Hexagonal NaHgSb from first principles

This crystal was modelled from KHgSb (P63/mmc) by replacing K by Na.

Method
PBEsol: plane-wave DFT (Quantum ESPRESSO), gave the structure
PET-MAD-S 1.6+D3(BJ): machine-learned potential, relaxed for itself
PBE: plane-wave DFT (VASP), relaxed for itself

Computing times, on virtual CPUs of a shared server
Method | k-points | One run
PBEsol (Quantum ESPRESSO) | 6×6×3 | 2.1 min on 1 CPU
PBE (VASP) | 6×6×3 | not given
mBJ (VASP) | 6×6×3 | not given
PET-MAD-S 1.6+D3(BJ) | n/a | under 1 s on 1 CPU
One run is the wall time to compute the 6-atom cell from scratch, at fixed geometry with those k-points, plus any analysis of its bands, orbitals and charges, which differs between methods.

A machine-learned potential finds that this structure, once disturbed, distorts and gains at least 57 meV per atom.

Properties
Property | Method and value
Formation energy (eV/atom) | PBEsol gives −0.224, PET-MAD-S 1.6+D3(BJ) gives −0.292, PBE gives −0.220
Volume per atom (Å³) | PBEsol gives 28.50, PET-MAD-S 1.6+D3(BJ) gives 28.59, PBE gives 30.60
Bulk modulus (GPa) | PBEsol gives 27, PET-MAD-S 1.6+D3(BJ) gives 32, PBE gives 23
Highest TO phonon at Γ (cm⁻¹) | PBEsol gives 151, PET-MAD-S 1.6+D3(BJ) gives 148

It has no band gap in PBEsol. Local-orbital PBE+D3(BJ) in the program SIESTA has no result, as it relaxes the crystal to another structure.

Stability
At 0 K, PBEsol finds it unstable, with imaginary vibration at the zone centre (down to 59i cm⁻¹).

Structure
The crystal is hexagonal, P63/mmc (No. 194), with a = 4.765 Å, c = 8.698 Å. Its sites are Na 2a (0, 0, 0); Sb 2c (1/3, 2/3, 1/4); Hg 2d (2/3, 1/3, 1/4).